Relaxed structures: Fe2O3

Films of Fe2O3 with (10-11) faces were cut to different thicknesses. Each has the bulk's composition, and bare surfaces. The in-plane lattice was held at the bulk's, and all atoms relaxed.

The (10-11) surface of Fe2O3 (R-3c), 5.8 Å film, spin-polarized, relaxed in PBEsol:
15
Lattice="5.1654 -0.0001 0 -2.1363 4.1841 0 0 0 18.3342" pbc="T T F"
O -0.55 3.314 6.474
Fe 1.718 0.777 7.066
O 2.103 2.61 7.221
Fe 3.826 2.123 7.511
O 0.064 0.927 7.859
O 2.895 0.582 8.489
Fe 2.198 3.671 8.788
O -1.252 3.003 9.167
Fe 1.35 0.6 9.546
O 1.306 2.408 9.845
O -0.342 0.72 10.475
Fe -0.488 2.558 10.823
O 2.265 0.055 11.113
Fe 1.839 3.476 11.268
O 3.25 2.617 11.86

The (10-11) surface of Fe2O3 (R-3c), 7.8 Å film, spin-polarized, relaxed in PBEsol:
20
Lattice="5.1654 -0.0001 0 -2.1363 4.1841 0 0 0 20.278" pbc="T T F"
O -0.6 3.343 6.435
Fe 1.673 0.807 7.019
O 2.068 2.653 7.211
Fe 3.778 2.169 7.515
O 0.056 0.972 7.886
O 2.863 0.619 8.461
Fe 2.191 3.716 8.781
O -1.215 3.033 9.232
Fe 1.273 0.669 9.489
O 1.351 2.487 9.889
O 4.708 0.606 10.389
Fe -0.38 2.424 10.789
O 2.108 0.06 11.046
Fe 1.731 3.562 11.497
O 3.195 2.474 11.817
O 0.837 2.121 12.392
Fe 2.281 0.924 12.763
O 3.991 0.441 13.067
Fe -0.78 2.287 13.259
O -0.644 3.934 13.843
